Relaxed structures: Sr2AgAuO4

In Sr2AgAuO4, a fraction x of the Sr atoms was replaced by Ba. Every composition used one cell of 8 atoms with 2 of these sites, and the atoms and the lattice relaxed.

Sr2AgAuO4 (C2/m), relaxed in AM05 (VASP):
{"group": "C2/m", "cell": {"a": 7.059, "b": 9.796, "c": 3.599, "beta": 90.58}, "sites": [["Ag", "2c", 0, 0, 0.5], ["Au", "2d", 0, 0.5, 0.5], ["O", "4h", 0, 0.2068, 0.5], ["O", "4i", 0.248, 0.5, 0.7766], ["Sr", "4e", 0.25, 0.25, 0]]}

Sr2AgAuO4 (C2/m), relaxed in OFR2 (VASP):
{"group": "C2/m", "cell": {"a": 7.047, "b": 9.776, "c": 3.583, "beta": 90.62}, "sites": [["Ag", "2c", 0, 0, 0.5], ["Au", "2d", 0, 0.5, 0.5], ["O", "4h", 0, 0.208, 0.5], ["O", "4i", 0.249, 0.5, 0.7851], ["Sr", "4e", 0.25, 0.25, 0]]}

Sr2AgAuO4 (C2/m), relaxed in TPSSh (VASP):
{"group": "C2/m", "cell": {"a": 7.092, "b": 9.846, "c": 3.602, "beta": 90.66}, "sites": [["Ag", "2c", 0, 0, 0.5], ["Au", "2d", 0, 0.5, 0.5], ["O", "4h", 0, 0.2071, 0.5], ["O", "4i", 0.2495, 0.5, 0.7824], ["Sr", "4e", 0.25, 0.25, 0]]}

BaSrAgAuO4 (P-1), relaxed in PBEsol (our DFT code):
{"group": "P-1", "cell": {"a": 3.673, "b": 6.031, "c": 6.223, "alpha": 71.86, "beta": 87.63, "gamma": 88.15}, "sites": [["Ag", "1d", 0.5, 0, 0], ["Au", "1h", 0.5, 0.5, 0.5], ["Ba", "1b", 0, 0, 0.5], ["O", "2i", 0.2445, 0.2567, 0.751], ["O", "2i", 0.4964, 0.7828, 0.8106], ["Sr", "1c", 0, 0.5, 0]]}

BaSrAgAuO4 (P-1), relaxed in AM05 (VASP):
{"group": "P-1", "cell": {"a": 3.697, "b": 6.056, "c": 6.245, "alpha": 71.73, "beta": 87.75, "gamma": 88.24}, "sites": [["Ag", "1d", 0.5, 0, 0], ["Au", "1h", 0.5, 0.5, 0.5], ["Ba", "1b", 0, 0, 0.5], ["O", "2i", 0.2485, 0.2568, 0.7507], ["O", "2i", 0.4967, 0.7846, 0.8109], ["Sr", "1c", 0, 0.5, 0]]}

BaSrAgAuO4 (P-1), relaxed in r2SCAN+D4 (our DFT code):
{"group": "P-1", "cell": {"a": 3.683, "b": 6.064, "c": 6.261, "alpha": 71.79, "beta": 87.39, "gamma": 88.05}, "sites": [["Ag", "1d", 0.5, 0, 0], ["Au", "1h", 0.5, 0.5, 0.5], ["Ba", "1b", 0, 0, 0.5], ["O", "2i", 0.2447, 0.2559, 0.7519], ["O", "2i", 0.4958, 0.783, 0.8122], ["Sr", "1c", 0, 0.5, 0]]}

BaSrAgAuO4 (P-1), relaxed in OFR2 (VASP):
{"group": "P-1", "cell": {"a": 3.678, "b": 6.046, "c": 6.228, "alpha": 71.85, "beta": 87.71, "gamma": 88.23}, "sites": [["Ag", "1d", 0.5, 0, 0], ["Au", "1h", 0.5, 0.5, 0.5], ["Ba", "1b", 0, 0, 0.5], ["O", "2i", 0.2411, 0.2557, 0.7516], ["O", "2i", 0.4963, 0.783, 0.8099], ["Sr", "1c", 0, 0.5, 0]]}

BaSrAgAuO4 (P-1), relaxed in TPSSh (VASP):
{"group": "P-1", "cell": {"a": 3.7, "b": 6.086, "c": 6.277, "alpha": 71.86, "beta": 87.69, "gamma": 88.24}, "sites": [["Ag", "1d", 0.5, 0, 0], ["Au", "1h", 0.5, 0.5, 0.5], ["Ba", "1b", 0, 0, 0.5], ["O", "2i", 0.2446, 0.2554, 0.7522], ["O", "2i", 0.4963, 0.7836, 0.8109], ["Sr", "1c", 0, 0.5, 0]]}

BaSrAgAuO4 (P-1), relaxed in HSE06 (VASP):
{"group": "P-1", "cell": {"a": 3.715, "b": 6.076, "c": 6.277, "alpha": 71.45, "beta": 87.7, "gamma": 88.31}, "sites": [["Ag", "1d", 0.5, 0, 0], ["Au", "1h", 0.5, 0.5, 0.5], ["Ba", "1b", 0, 0, 0.5], ["O", "2i", 0.2499, 0.2544, 0.7536], ["O", "2i", 0.497, 0.7868, 0.813], ["Sr", "1c", 0, 0.5, 0]]}

Ba2AgAuO4 (C2/m), relaxed in AM05 (VASP):
{"group": "C2/m", "cell": {"a": 7.309, "b": 10.119, "c": 3.826, "beta": 90.1}, "sites": [["Ag", "2c", 0, 0, 0.5], ["Au", "2d", 0, 0.5, 0.5], ["Ba", "4e", 0.25, 0.25, 0], ["O", "4h", 0, 0.1985, 0.5], ["O", "4i", 0.2458, 0.5, 0.7301]]}

Ba2AgAuO4 (C2/m), relaxed in OFR2 (VASP):
{"group": "C2/m", "cell": {"a": 7.315, "b": 10.078, "c": 3.804, "beta": 90.13}, "sites": [["Ag", "2c", 0, 0, 0.5], ["Au", "2d", 0, 0.5, 0.5], ["Ba", "4e", 0.25, 0.25, 0], ["O", "4h", 0, 0.2, 0.5], ["O", "4i", 0.2468, 0.5, 0.7354]]}
